Orthorhombic Ga5N4As from first principles

This crystal was derived from Al5N4As (Imm2; itself made from AlN by substitution) by replacing Al by Ga.

How was it computed?
We optimised the atoms and lattice with plane-wave r2SCAN, keeping the symmetry. For comparison we relaxed it with the hybrid HSE06, PBEsol and the machine-learned potential PET-OMat-S.

Computing times, on virtual CPUs of a shared AMD EPYC server
Method | k-points | One run
r2SCAN | 10×10×10 | 3.1 min on 1 CPU
PBEsol | 10×10×10 | 2.3 min on 1 CPU
r2SCAN+rVV10 | 10×10×10 | 1.9 min on 1 CPU
HSE06 | 10×10×10 | 95 s on 16 CPUs
HISS | 10×10×10 | 94 s on 16 CPUs
PET-OMat-S | n/a | under 1 s on 1 CPU
One run is the wall time to compute the 10-atom cell from scratch, at fixed geometry with those k-points, plus any analysis of its bands, orbitals and charges, which differs between methods.

The hardness isn't simulated, but is estimated as 0.151 times the shear modulus, by Teter's empirical rule. In tests on known covalent crystals, that was typically within 20% of the measured hardness, and at times 50% off. It leaves out the hardening of real samples by alloying, dopants and other defects. HSE06 tends to make a metal's bands too wide and its moments too large, so a GGA is often nearer to measurement. The density of states is a broadened average over interpolated bands, and can be 20% or more from the value at the Fermi level itself.

Where are the atoms?
Orthorhombic, Imm2 (No. 44), with a = 3.331 Å, b = 16.871 Å, c = 4.682 Å
N 4d (0, 0.3897, 0.750), 4d (0, 0.2072, 0.755)
Ga 4d (0, 0.1183, 0.021), 4d (0, 0.2996, 0.018), 2b (1/2, 0, 0.410)
As 2a (0, 0, 0.753)

What is known of its stability?
At 0 K, r2SCAN finds no imaginary vibration at the zone centre.

What does the calculation predict?
Property | r2SCAN | HSE06 | PBEsol | PET-OMat-S
Formation energy (eV/atom) | −0.414 | −0.331 | −0.355 | −0.314
Volume per atom (Å³) | 13.16 | 13.15 | 13.11 | 13.55
Bulk modulus (GPa) | n/a | n/a | 146 | 129
Vickers hardness estimate (GPa) | n/a | n/a | 11.8 | 12.3
Density of states at E_F (states/eV per atom) | 0.05 | 0.03 | 0.09 | n/a
Shear modulus (GPa) | n/a | n/a | 78 | 81
Debye temperature from elasticity (K) | n/a | n/a | 505 | 515

It has no band gap in r2SCAN. It has none in HSE06 either.